Relaxed structures: SnO

The crystal structure of SnO was changed from Cmce to P4/nmm or Cmc21. The composition was held, and the atoms and the lattice relaxed within each structure's symmetry.

SnO (Cmce), started as Cmce, unstable to distortion according to a learned potential, relaxed in r2SCAN+D3(BJ) (our DFT code):
{"group": "Cmce", "cell": {"a": 4.504, "b": 5.198, "c": 12.166}, "sites": [["O", "8f", 0, 0.2191, 0.9392], ["Sn", "8f", 0, 0.1787, 0.1139]]}

SnO (Cmce), started as Cmce, unstable to distortion according to a learned potential, relaxed in PBE+D3(BJ) (our DFT code):
{"group": "Cmce", "cell": {"a": 4.581, "b": 5.168, "c": 11.904}, "sites": [["O", "8f", 0, 0.2237, 0.9361], ["Sn", "8f", 0, 0.1846, 0.1171]]}

SnO (Cmce), started as Cmce, unstable to distortion according to a learned potential, relaxed in vdW-DF (SIESTA):
{"group": "Cmce", "cell": {"a": 4.714, "b": 5.561, "c": 13.023}, "sites": [["O", "8f", 0, 0.2133, 0.938], ["Sn", "8f", 0, 0.1824, 0.1078]]}

SnO (P4/nmm), relaxed in vdW-DF (SIESTA) (doubtful: it relaxed to a cell whose proportions differ from the given one's by over 8%):
{"group": "P4/nmm", "origin": 2, "cell": {"a": 3.979, "c": 5.444}, "sites": [["O", "2a", 0.25, 0.75, 0], ["Sn", "2c", 0.25, 0.25, 0.2174]]}
